Relaxed structures: MgCdZn2S4

In MgCdZn2S4, one S atom in 20 was replaced by O or Cl. All runs used one cell of 40 atoms, in which the atoms and the lattice relaxed.

MgCdZn2S4 (I-42m), relaxed in r2SCAN+D3(BJ):
{"group": "I-42m", "cell": {"a": 5.52, "c": 11.211}, "sites": [["Cd", "2b", 0, 0, 0.5], ["Mg", "2a", 0, 0, 0], ["S", "8i", 0.2424, 0.2424, 0.8653], ["Zn", "4d", 0, 0.5, 0.25]]}

O substituting for S in MgCdZn2S4 (I-42m), 1 in 20, relaxed in r2SCAN:
40
Lattice="-2.7409 -8.2459 5.5743 2.7314 8.2551 5.5831 -8.2558 2.7629 -5.5694" pbc="T T T"
Zn -8.316 -0.004 -2.759
Zn -5.552 2.758 -2.755
S -4.11 1.341 -1.575
S -6.833 -1.322 -1.507
S -6.893 4.159 -1.421
Cd -8.25 -2.791 -0.042
Mg -5.495 0.058 -0.038
Cd -2.768 2.765 0.007
Mg -5.523 5.529 0.034
S -6.832 -4.217 1.487
S -4.182 -1.291 1.496
S -1.34 1.339 1.51
S -6.829 1.403 1.5
S -4.143 4.206 1.53
S -4.228 9.66 1.519
Zn -5.526 -2.748 2.76
Zn -8.24 0.019 2.764
Zn -2.768 0.021 2.823
Zn -5.452 2.766 2.846
Zn -0.01 2.758 2.823
Zn -2.697 5.519 2.838
S -4.095 -4.135 3.992
S -6.991 4.101 4.004
S -6.925 -1.405 4.072
S -1.418 -1.372 4.141
S -4.026 1.454 4.177
S -1.436 4.037 4.166
Mg -2.769 -2.803 5.545
Cd -0.005 5.588 5.53
Cd -5.507 0 5.602
Cd -0.14 0.123 5.758
Mg -2.564 2.577 5.834
S -1.402 -4.116 7.063
S -4.008 -1.381 7.081
O -1.456 1.457 7.068
S 1.314 4.071 7.07
Zn -2.591 0.192 8.198
Zn -0.195 2.598 8.201
S -1.323 -1.259 9.562
Mg -0.012 0.016 11.148

O substituting for S in MgCdZn2S4 (I-42m), 1 in 20, relaxed in PBEsol:
40
Lattice="-2.7184 -8.1912 5.5576 2.7133 8.1958 5.562 -8.2013 2.7476 -5.555" pbc="T T T"
Zn -8.263 -0.001 -2.752
Zn -5.515 2.743 -2.749
S -4.075 1.339 -1.579
S -6.797 -1.316 -1.508
S -6.854 4.131 -1.428
Cd -8.196 -2.768 -0.042
Mg -5.456 0.06 -0.041
Cd -2.749 2.745 0.002
Mg -5.484 5.496 0.03
S -6.794 -4.181 1.478
S -4.148 -1.288 1.493
S -1.339 1.338 1.508
S -6.786 1.402 1.499
S -4.107 4.171 1.523
S -4.192 9.583 1.516
Zn -5.488 -2.731 2.747
Zn -8.181 0.02 2.755
Zn -2.751 0.022 2.812
Zn -5.412 2.75 2.834
Zn -0.012 2.742 2.812
Zn -2.68 5.485 2.823
S -4.073 -4.117 3.97
S -6.935 4.079 3.985
S -6.865 -1.387 4.052
S -1.405 -1.356 4.122
S -1.427 4.017 4.145
S -4.003 1.444 4.158
Mg -2.752 -2.789 5.524
Cd -0.007 5.545 5.51
Mg -2.719 -8.187 5.553
Cd -5.463 0 5.581
Cd -0.126 0.11 5.728
Mg -2.538 2.553 5.815
S -1.382 -4.094 7.046
O -1.43 1.431 7.045
S -3.984 -1.367 7.061
S 1.297 4.049 7.05
Zn -2.566 0.18 8.172
Zn -0.184 2.573 8.174
S -1.317 -1.263 9.531

O substituting for S in MgCdZn2S4 (I-42m), 1 in 20, relaxed in r2SCAN+D3(BJ):
40
Lattice="-2.7252 -8.2009 5.5493 2.7157 8.21 5.5581 -8.211 2.7487 -5.5445" pbc="T T T"
Zn -8.273 -0.004 -2.746
Zn -5.524 2.743 -2.742
S -4.088 1.332 -1.57
S -6.795 -1.312 -1.501
S -6.856 4.136 -1.414
Cd -8.205 -2.777 -0.042
Mg -5.464 0.059 -0.039
Cd -2.755 2.75 0.008
Mg -5.494 5.5 0.034
S -6.795 -4.196 1.479
S -4.161 -1.282 1.49
S -1.333 1.331 1.504
S -6.788 1.397 1.493
S -4.12 4.186 1.525
S -4.209 9.607 1.513
Zn -5.497 -2.733 2.746
Zn -8.194 0.02 2.751
Zn -2.753 0.021 2.811
Zn -0.01 2.743 2.811
Zn -5.42 2.752 2.835
Zn -2.68 5.491 2.826
S -4.072 -4.113 3.973
S -6.955 4.08 3.984
S -6.888 -1.398 4.054
S -1.411 -1.366 4.124
S -1.43 4.015 4.149
S -4.002 1.449 4.161
Mg -2.755 -2.79 5.519
Cd -0.004 5.563 5.504
Cd -5.478 -0.001 5.578
Cd -0.141 0.122 5.735
Mg -2.549 2.565 5.808
S -1.394 -4.094 7.032
S -3.984 -1.375 7.049
O -1.449 1.45 7.036
S 1.304 4.049 7.038
Zn -2.577 0.191 8.16
Zn -0.194 2.584 8.163
S -1.313 -1.25 9.516
Mg -0.012 0.017 11.098

O substituting for S in MgCdZn2S4 (I-42m), 1 in 20, relaxed in HSE06:
40
Lattice="-2.7539 -8.2831 5.5857 2.7452 8.2915 5.5938 -8.2921 2.7741 -5.5814" pbc="T T T"
Zn -8.351 -0.004 -2.766
Zn -5.573 2.772 -2.763
S -4.129 1.348 -1.568
S -6.866 -1.329 -1.5
S -6.922 4.181 -1.418
Cd -8.287 -2.804 -0.04
Mg -5.52 0.057 -0.038
Cd -2.778 2.777 0.005
Mg -5.546 5.554 0.033
S -6.859 -4.236 1.48
S -4.2 -1.298 1.488
S -1.347 1.346 1.502
S -6.863 1.409 1.495
S -4.16 4.221 1.522
S -4.243 9.701 1.513
Zn -5.55 -2.76 2.766
Zn -8.279 0.019 2.772
Zn -2.781 0.022 2.826
Zn -0.011 2.772 2.826
Zn -2.711 5.542 2.842
Zn -5.477 2.778 2.851
S -4.113 -4.154 4.01
S -7.02 4.118 4.023
S 1.421 7.016 4.008
S -6.955 -1.41 4.091
S -1.427 -1.378 4.156
S -4.043 1.459 4.194
S -1.442 4.054 4.183
Cd -0.006 5.606 5.543
Mg -2.781 -2.812 5.556
Cd -5.529 0 5.613
Cd -0.133 0.118 5.757
Mg -2.571 2.583 5.848
S -1.408 -4.133 7.068
S -4.027 -1.387 7.087
O -1.458 1.458 7.072
S 1.321 4.088 7.077
Zn -2.601 0.194 8.213
Zn -0.197 2.606 8.216
Mg -0.012 0.013 11.171

Cl substituting for S in MgCdZn2S4 (I-42m), 1 in 20, relaxed in r2SCAN:
40
Lattice="-2.8136 -8.3887 5.6582 2.8134 8.3878 5.6568 -8.3781 2.7758 -5.6576" pbc="T T T"
Zn -5.583 2.797 -2.858
Zn -8.358 0 -2.835
S -6.951 -1.365 -1.515
S -4.254 1.36 -1.511
S -6.923 4.248 -1.546
Cd -8.264 2.668 -0.138
Cd -8.368 -2.82 0.016
Mg -5.608 -0.01 0.018
Mg -0.013 0.011 0.008
Cd -2.782 2.779 0.01
Mg -5.554 5.567 -0.012
S -6.919 -4.262 1.526
S -4.238 -1.353 1.521
S -6.959 1.345 1.548
S -1.354 1.352 1.532
S -4.233 4.211 1.523
S -6.891 6.954 1.498
S -4.211 9.83 1.52
Zn -5.589 -2.786 2.815
Zn -8.4 -0.044 2.818
Zn -2.802 0.002 2.817
Zn -5.571 2.778 2.822
Zn -0.003 2.805 2.811
Zn -2.818 5.562 2.836
S -4.168 -4.154 4.138
S -7.034 -1.459 4.122
S -1.47 -1.456 4.119
S -4.145 1.423 4.138
S -7.012 4.123 4.143
S -1.424 4.151 4.133
S 1.46 7.034 4.129
Cd -5.619 0 5.638
Mg -2.809 2.813 5.607
Mg -2.805 -2.801 5.665
Cd 0.003 5.596 5.658
S -1.454 -4.158 7.171
S -4.204 -1.474 7.163
Cl -1.453 1.451 7.151
Zn -2.992 -0.193 8.646
Zn 0.205 2.975 8.646

Cl substituting for S in MgCdZn2S4 (I-42m), 1 in 20, relaxed in PBEsol:
40
Lattice="-2.792 -8.3269 5.6365 2.7916 8.3264 5.6354 -8.3167 2.7564 -5.6358" pbc="T T T"
Zn -8.3 -0.002 -2.823
Zn -5.543 2.778 -2.846
S -6.908 -1.362 -1.513
S -4.214 1.363 -1.509
S -6.88 4.211 -1.543
Cd -8.202 2.645 -0.14
Cd -8.307 -2.8 0.012
Mg -5.567 -0.008 0.016
Mg -0.013 0.01 0.01
Cd -2.761 2.76 0.012
Mg -5.51 5.528 -0.011
S -6.877 -4.222 1.523
S -4.199 -1.35 1.519
S -6.917 1.346 1.546
S -1.352 1.35 1.532
S -4.192 4.175 1.523
S -6.851 6.912 1.494
S -4.174 9.749 1.521
Zn -5.549 -2.764 2.803
Zn -8.339 -0.042 2.806
Zn -2.783 0.003 2.806
Zn -5.529 2.759 2.813
Zn -0.004 2.786 2.801
Zn -2.794 5.524 2.827
S -4.151 -4.131 4.117
S -6.974 -1.437 4.102
S -1.454 -1.439 4.099
S -4.124 1.404 4.12
S -6.953 4.099 4.124
S -1.404 4.129 4.115
S 1.444 6.974 4.109
Mg -2.786 -2.785 5.642
Cd -5.579 0.001 5.62
Mg -2.786 2.791 5.589
Cd 0.003 5.56 5.636
S -1.434 -4.138 7.147
S -4.179 -1.456 7.138
Cl -1.428 1.426 7.142
Zn -2.961 -0.178 8.604
Zn 0.189 2.943 8.603

Cl substituting for S in MgCdZn2S4 (I-42m), 1 in 20, relaxed in r2SCAN+D3(BJ):
40
Lattice="-2.7968 -8.341 5.632 2.7966 8.34 5.6304 -8.3294 2.7605 -5.6312" pbc="T T T"
Zn -8.312 -0.002 -2.822
Zn -5.55 2.783 -2.844
S -6.91 -1.356 -1.508
S -4.23 1.354 -1.504
S -6.882 4.226 -1.54
Cd -8.223 2.659 -0.132
Cd -8.318 -2.806 0.015
Mg -5.577 -0.007 0.017
Mg -0.012 0.009 0.008
Cd -2.766 2.765 0.01
Mg -5.521 5.534 -0.012
S -6.875 -4.239 1.519
S -4.214 -1.343 1.512
S -6.919 1.337 1.542
S -1.346 1.344 1.525
S -4.209 4.188 1.518
S -6.852 6.911 1.49
S -4.188 9.774 1.514
Zn -5.556 -2.77 2.801
Zn -8.351 -0.044 2.804
Zn -2.785 0.001 2.803
Zn -5.538 2.761 2.811
Zn -0.003 2.789 2.796
Zn -2.8 5.531 2.823
S -4.145 -4.13 4.118
S -6.994 -1.452 4.103
S -1.463 -1.449 4.099
S -4.118 1.415 4.12
S -6.972 4.097 4.124
S -1.415 4.126 4.114
S 1.454 6.995 4.109
Mg -2.79 -2.785 5.637
Cd -5.587 0 5.612
Mg -2.787 2.794 5.584
Cd 0.005 5.567 5.631
S -1.446 -4.134 7.136
S -4.177 -1.465 7.129
Cl -1.446 1.442 7.137
Zn -2.965 -0.179 8.596
Zn 0.192 2.947 8.597

Cl substituting for S in MgCdZn2S4 (I-42m), 1 in 20, relaxed in HSE06:
40
Lattice="-2.8262 -8.4221 5.6709 2.8277 8.4224 5.6719 -8.4194 2.7866 -5.6723" pbc="T T T"
Zn -5.599 2.805 -2.871
Zn -8.394 -0.005 -2.848
S -6.948 4.255 -1.55
S -6.984 -1.376 -1.509
S -4.276 1.361 -1.497
Cd -8.32 2.695 -0.134
Cd -8.41 -2.83 0.018
Mg -5.64 -0.016 0.022
Mg -0.009 0.009 0.007
Cd -2.793 2.792 0.008
Mg -5.585 5.587 -0.016
S -6.946 -4.273 1.516
S -4.253 -1.362 1.514
S -6.997 1.352 1.538
S -1.36 1.358 1.521
S -4.254 4.225 1.513
S -6.924 6.978 1.493
S -4.222 9.869 1.511
Zn -5.612 -2.795 2.824
Zn -8.441 -0.038 2.824
Zn -2.81 0 2.824
Zn -5.606 2.792 2.826
Zn 0.002 2.809 2.819
Zn -2.832 5.579 2.841
S -7.067 -1.46 4.14
S -1.468 -1.464 4.131
S -4.168 1.429 4.148
S -1.427 4.164 4.149
S -4.186 -4.161 4.167
S -7.044 4.147 4.165
S 1.462 7.06 4.155
Cd -5.638 0 5.648
Mg -2.827 2.826 5.612
Mg -2.811 -2.801 5.683
Cd 0.005 5.61 5.676
S -1.459 -4.173 7.183
S -4.224 -1.478 7.176
Cl -1.486 1.468 7.184
Zn -3.001 -0.185 8.663
Zn 0.193 2.984 8.661
